Computed properties of Co8Fe4Si3Ge (P4/mmm)

This crystal was derived from Co2FeSi (Fm-3m) by rearranging the Si and Fe atoms into a pattern of space group Pm-3m, then replacing 25% of the Si by Ge in an ordered pattern.

We optimised the atoms and lattice with plane-wave r2SCAN in VASP, keeping the symmetry. For comparison we relaxed it with PBEsol (VASP) and the machine-learned potential PET-OMat-S.

Computing times, on virtual CPUs of a shared Intel Xeon server
Method | k-points | One run
r2SCAN (VASP) | 6×6×6 | not given
r2SCAN (GPAW) | 6×6×6 | 12 min on 8 CPUs
PBEsol (VASP) | 6×6×6 | not given
MS-PBEl (VASP) | 6×6×6 | not given
PET-OMat-S | n/a | under 1 s on 1 CPU
PBEsol+DMFT (w2dynamics) | 6×6×6 | not given
One run is the wall time to compute the 16-atom cell from scratch, at fixed geometry with those k-points, plus any analysis of its bands, orbitals and charges, which differs between methods. DMFT's k-points and times are for primitive cells, which can have fewer atoms, and one run covers its bands and all the iterations of its loop.

r2SCAN tends to overstate a metal's moments. The density of states is a broadened average over interpolated bands, and can be 20% or more from the value at the Fermi level itself. The spins were started parallel, and another order may lie lower.

data_Co8Fe4Si3Ge
_symmetry_space_group_name_H-M 'P4/mmm'
_symmetry_Int_Tables_number 123
_cell_length_a 5.607
_cell_length_b 5.607
_cell_length_c 5.664
_cell_angle_alpha 90
_cell_angle_beta 90
_cell_angle_gamma 90
loop_
_atom_site_label
_atom_site_fract_x
_atom_site_fract_y
_atom_site_fract_z
Ge1 0.5 0.5 0.5
Si1 0 0.5 0
Fe1 0 0 0.5
Fe2 0 0 0
Fe3 0 0.5 0.5
Si2 0.5 0.5 0
Co1 0.2514 0.2514 0.2426

At 0 K, PET-OMat-S finds no imaginary vibration in a supercell of 64 atoms. Its r2SCAN energy of mixing from Co2FeSi and Co2FeGe in the Pm-3m structure is +4 meV/atom.

Formation energy (eV/atom): r2SCAN gives −0.301, PBEsol gives −0.306, PET-OMat-S gives −0.268
Spin moment per atom (μB): r2SCAN gives 1.45, PBEsol gives 1.16
Volume per atom (Å³): r2SCAN gives 11.13, PBEsol gives 10.76, PET-OMat-S gives 11.18
Bulk modulus (GPa): PET-OMat-S gives 185
Density of states within 0.4 eV of E_F (states/eV per atom): r2SCAN gives 0.37, PBEsol gives 0.76

It has no band gap in r2SCAN, and the states at the Fermi level are mainly Co d and Fe d. Dynamical mean-field theory (PBEsol+DMFT in w2dynamics; U = 7.3 eV and J = 0.88 eV on Co d; U = 6.6 eV and J = 0.82 eV on Fe d) describes the paramagnet at 600 K. Such results depend on U and J. The paramagnet is a bad metal, in which d electrons of Fe scatter too strongly to form quasiparticles, so it has no mass enhancement. It has unscreened d moments of up to 2.6 μB.